Relaxed structures: Mg3HfNi4

One point defect at a time was put into Mg3HfNi4: Mg vacancy (next to 1 Hf, 5 Mg and 8 Ni); H interstitial. The perfect cell has 32 atoms. Its lattice was held, and the atoms relaxed.

A neutral Mg vacancy (next to 1 Hf, 5 Mg and 8 Ni) in Mg3HfNi4 (P4/mmm), 32-atom cell, relaxed in r2SCAN:
{"group": "I4mm", "cell": {"a": 6.224, "c": 23.871}, "sites": [["Hf", "2a", 0, 0, 0.2425], ["Hf", "2a", 0, 0, 0.7477], ["Hf", "4b", 0, 0.5, 0.2491], ["Mg", "2a", 0, 0, 0.3764], ["Mg", "2a", 0, 0, 0.5034], ["Mg", "2a", 0, 0, 0.6193], ["Mg", "2a", 0, 0, 0.8767], ["Mg", "2a", 0, 0, 0.9994], ["Mg", "4b", 0, 0.5, 0.0025], ["Mg", "4b", 0, 0.5, 0.1233], ["Mg", "4b", 0, 0.5, 0.3781], ["Ni", "8c", 0.2282, 0.2282, 0.0679], ["Ni", "8c", 0.2471, 0.2471, 0.3085], ["Ni", "8c", 0.2478, 0.2478, 0.4398], ["Ni", "8c", 0.248, 0.248, 0.6854]]}

A neutral Mg vacancy (next to 1 Hf, 5 Mg and 8 Ni) in Mg3HfNi4 (P4/mmm), 32-atom cell, relaxed in PBEsol:
{"group": "I4mm", "cell": {"a": 6.207, "c": 23.776}, "sites": [["Hf", "2a", 0, 0, 0.2424], ["Hf", "2a", 0, 0, 0.7464], ["Hf", "4b", 0, 0.5, 0.2488], ["Mg", "2a", 0, 0, 0.3751], ["Mg", "2a", 0, 0, 0.5037], ["Mg", "2a", 0, 0, 0.6188], ["Mg", "2a", 0, 0, 0.8756], ["Mg", "2a", 0, 0, 0.997], ["Mg", "4b", 0, 0.5, 0.0034], ["Mg", "4b", 0, 0.5, 0.124], ["Mg", "4b", 0, 0.5, 0.3776], ["Ni", "8c", 0.2145, 0.2145, 0.0716], ["Ni", "8c", 0.2452, 0.2452, 0.4391], ["Ni", "8c", 0.2477, 0.2477, 0.3074], ["Ni", "8c", 0.2495, 0.2495, 0.1849]]}

A neutral H interstitial in Mg3HfNi4 (P4/mmm), 32-atom cell, relaxed in r2SCAN:
{"group": "Imm2", "cell": {"a": 6.224, "b": 6.224, "c": 23.871}, "sites": [["H", "2a", 0, 0, 0.4365], ["Hf", "4c", 0.2476, 0, 0.9999], ["Hf", "4c", 0.2488, 0.5, 0.9999], ["Mg", "4c", 0.2467, 0, 0.8704], ["Mg", "4c", 0.2478, 0.5, 0.87], ["Mg", "4c", 0.2485, 0, 0.2488], ["Mg", "4c", 0.2487, 0, 0.6275], ["Mg", "4c", 0.2491, 0, 0.1276], ["Mg", "4c", 0.2492, 0, 0.7487], ["Ni", "4d", 0, 0.2505, 0.8087], ["Ni", "4d", 0, 0.2515, 0.1884], ["Ni", "4d", 0, 0.2515, 0.6886], ["Ni", "4d", 0, 0.2516, 0.561], ["Ni", "4d", 0, 0.2521, 0.3088], ["Ni", "4d", 0, 0.2536, 0.9381], ["Ni", "4d", 0, 0.2541, 0.0613], ["Ni", "4d", 0, 0.2687, 0.4367]]}

A neutral H interstitial in Mg3HfNi4 (P4/mmm), 32-atom cell, relaxed in PBEsol:
{"group": "Imm2", "cell": {"a": 6.207, "b": 6.207, "c": 23.776}, "sites": [["H", "2b", 0, 0.5, 0.4368], ["Hf", "4c", 0.2473, 0.5, 0], ["Hf", "4c", 0.2489, 0, 0.9999], ["Mg", "4c", 0.2461, 0.5, 0.8704], ["Mg", "4c", 0.248, 0, 0.8701], ["Mg", "4c", 0.2481, 0.5, 0.2488], ["Mg", "4c", 0.2482, 0.5, 0.6274], ["Mg", "4c", 0.2488, 0.5, 0.1275], ["Mg", "4c", 0.2489, 0.5, 0.7486], ["Ni", "4d", 0, 0.2298, 0.4368], ["Ni", "4d", 0, 0.2454, 0.0612], ["Ni", "4d", 0, 0.2462, 0.9384], ["Ni", "4d", 0, 0.2476, 0.3089], ["Ni", "4d", 0, 0.2479, 0.1883], ["Ni", "4d", 0, 0.2479, 0.6885], ["Ni", "4d", 0, 0.2481, 0.5607], ["Ni", "4d", 0, 0.249, 0.8087]]}
